Relaxed structures: MgSc2GeN4

A uniaxial stress strained MgSc2GeN4 along [100]. Positive strain is tensile. Indices refer to the conventional cell of the ordered crystal (I-42m). The atoms and the rest of the lattice relaxed, so that the only stress is the imposed one.

MgSc2GeN4 (I-42m), relaxed in HSE06 (VASP):
{"group": "I-42m", "cell": {"a": 4.789, "c": 9.193}, "sites": [["Ge", "2b", 0, 0, 0.5], ["Mg", "2a", 0, 0, 0], ["N", "8i", 0.2268, 0.2268, 0.6182], ["Sc", "4d", 0, 0.5, 0.25]]}

MgSc2GeN4 (I-42m), relaxed in PBEsol (Quantum ESPRESSO):
{"group": "I-42m", "cell": {"a": 4.777, "c": 9.184}, "sites": [["Ge", "2b", 0, 0, 0.5], ["Mg", "2a", 0, 0, 0], ["N", "8i", 0.2278, 0.2278, 0.6193], ["Sc", "4d", 0, 0.5, 0.25]]}

MgSc2GeN4 (I-42m), -0.5% uniaxial strain along [100], relaxed in HSE06 (VASP):
{"group": "I222", "cell": {"a": 4.765, "b": 4.796, "c": 9.217}, "sites": [["Ge", "2c", 0, 0, 0.5], ["Mg", "2a", 0, 0, 0], ["N", "8k", 0.2269, 0.2269, 0.6182], ["Sc", "4j", 0, 0.5, 0.2501]]}

MgSc2GeN4 (I-42m), -0.5% uniaxial strain along [100], relaxed in PBEsol (Quantum ESPRESSO):
{"group": "I222", "cell": {"a": 4.753, "b": 4.784, "c": 9.207}, "sites": [["Ge", "2c", 0, 0, 0.5], ["Mg", "2a", 0, 0, 0], ["N", "8k", 0.2278, 0.2279, 0.6193], ["Sc", "4j", 0, 0.5, 0.2501]]}

MgSc2GeN4 (I-42m), -0.5% uniaxial strain along [100], relaxed in r2SCAN (VASP):
{"group": "I222", "cell": {"a": 4.768, "b": 4.799, "c": 9.248}, "sites": [["Ge", "2c", 0, 0, 0.5], ["Mg", "2a", 0, 0, 0], ["N", "8k", 0.2281, 0.2281, 0.6179], ["Sc", "4j", 0, 0.5, 0.2501]]}

MgSc2GeN4 (I-42m), -1% uniaxial strain along [100], relaxed in HSE06 (VASP):
{"group": "I222", "cell": {"a": 4.741, "b": 4.803, "c": 9.241}, "sites": [["Ge", "2c", 0, 0, 0.5], ["Mg", "2a", 0, 0, 0], ["N", "8k", 0.2269, 0.227, 0.6182], ["Sc", "4j", 0, 0.5, 0.2501]]}

MgSc2GeN4 (I-42m), -1% uniaxial strain along [100], relaxed in PBEsol (Quantum ESPRESSO):
{"group": "I222", "cell": {"a": 4.729, "b": 4.792, "c": 9.231}, "sites": [["Ge", "2c", 0, 0, 0.5], ["Mg", "2a", 0, 0, 0], ["N", "8k", 0.2278, 0.228, 0.6192], ["Sc", "4j", 0, 0.5, 0.2501]]}

MgSc2GeN4 (I-42m), -1% uniaxial strain along [100], relaxed in r2SCAN (VASP):
{"group": "I222", "cell": {"a": 4.744, "b": 4.807, "c": 9.272}, "sites": [["Ge", "2c", 0, 0, 0.5], ["Mg", "2a", 0, 0, 0], ["N", "8k", 0.2281, 0.2282, 0.6179], ["Sc", "4j", 0, 0.5, 0.2501]]}

MgSc2GeN4 (I-42m), -1.5% uniaxial strain along [100], relaxed in HSE06 (VASP):
{"group": "I222", "cell": {"a": 4.717, "b": 4.81, "c": 9.265}, "sites": [["Ge", "2c", 0, 0, 0.5], ["Mg", "2a", 0, 0, 0], ["N", "8k", 0.2269, 0.2271, 0.6182], ["Sc", "4j", 0, 0.5, 0.2502]]}

MgSc2GeN4 (I-42m), -1.5% uniaxial strain along [100], relaxed in PBEsol (Quantum ESPRESSO):
{"group": "I222", "cell": {"a": 4.705, "b": 4.8, "c": 9.254}, "sites": [["Ge", "2c", 0, 0, 0.5], ["Mg", "2a", 0, 0, 0], ["N", "8k", 0.2278, 0.2281, 0.6192], ["Sc", "4j", 0, 0.5, 0.2502]]}

MgSc2GeN4 (I-42m), -1.5% uniaxial strain along [100], relaxed in r2SCAN (VASP):
{"group": "I222", "cell": {"a": 4.72, "b": 4.814, "c": 9.295}, "sites": [["Ge", "2c", 0, 0, 0.5], ["Mg", "2a", 0, 0, 0], ["N", "8k", 0.2281, 0.2283, 0.6179], ["Sc", "4j", 0, 0.5, 0.2502]]}

MgSc2GeN4 (I-42m), -1.5% uniaxial strain along [100], other dimensions held, relaxed in HSE06 (VASP):
{"group": "I222", "cell": {"a": 4.717, "b": 4.789, "c": 9.193}, "sites": [["Ge", "2c", 0, 0, 0.5], ["Mg", "2a", 0, 0, 0], ["N", "8k", 0.2274, 0.2276, 0.618], ["Sc", "4j", 0, 0.5, 0.2502]]}

MgSc2GeN4 (I-42m), -1.5% uniaxial strain along [100], other dimensions held, relaxed in PBEsol (Quantum ESPRESSO):
{"group": "I222", "cell": {"a": 4.705, "b": 4.776, "c": 9.184}, "sites": [["Ge", "2c", 0, 0, 0.5], ["Mg", "2a", 0, 0, 0], ["N", "8k", 0.2284, 0.2286, 0.619], ["Sc", "4j", 0, 0.5, 0.2502]]}

MgSc2GeN4 (I-42m), -1.5% uniaxial strain along [100], other dimensions held, relaxed in r2SCAN (VASP):
{"group": "I222", "cell": {"a": 4.72, "b": 4.792, "c": 9.224}, "sites": [["Ge", "2c", 0, 0, 0.5], ["Mg", "2a", 0, 0, 0], ["N", "8k", 0.2286, 0.2287, 0.6177], ["Sc", "4j", 0, 0.5, 0.2502]]}
